Relaxed structures: Si2CGe

In Si2CGe, one Ge atom in 9 was replaced by As or Bi. All runs used one cell of 36 atoms, in which the atoms and the lattice relaxed.

As substituting for Ge in Si2CGe (P3m1), 1 in 9, relaxed in PBE (VASP):
{"group": "R3m", "cell": {"a": 10.405, "c": 17.828}, "sites": [["As", "3a", 0, 0, 0.1789], ["C", "9b", 0.2216, 0.1108, 0.3457], ["C", "9b", 0.2219, 0.1109, 0.6803], ["C", "9b", 0.2221, 0.111, 0.0144], ["Ge", "3a", 0, 0, 0.5099], ["Ge", "3a", 0, 0, 0.8443], ["Ge", "18c", 0.0004, 0.3315, 0.5103], ["Si", "3a", 0, 0, 0.04], ["Si", "3a", 0, 0, 0.3753], ["Si", "3a", 0, 0, 0.7098], ["Si", "9b", 0.2199, 0.4398, 0.905], ["Si", "9b", 0.221, 0.1105, 0.5729], ["Si", "9b", 0.2219, 0.1109, 0.9065], ["Si", "18c", 0.0007, 0.3334, 0.3759]]}

Bi substituting for Ge in Si2CGe (P3m1), 1 in 9, relaxed in PBE (VASP):
{"group": "R3m", "cell": {"a": 10.452, "c": 18.037}, "sites": [["Bi", "3a", 0, 0, 0.1715], ["C", "9b", 0.2198, 0.4396, 0.6774], ["C", "9b", 0.2207, 0.4413, 0.0159], ["C", "9b", 0.2214, 0.4428, 0.3476], ["Ge", "3a", 0, 0, 0.5123], ["Ge", "3a", 0, 0, 0.8449], ["Ge", "18c", 0.003, 0.3348, 0.1769], ["Si", "3a", 0, 0, 0.0244], ["Si", "3a", 0, 0, 0.3777], ["Si", "3a", 0, 0, 0.7102], ["Si", "9b", 0.2127, 0.4254, 0.9108], ["Si", "9b", 0.221, 0.442, 0.5708], ["Si", "9b", 0.222, 0.111, 0.5741], ["Si", "18c", 0.0005, 0.335, 0.3764]]}
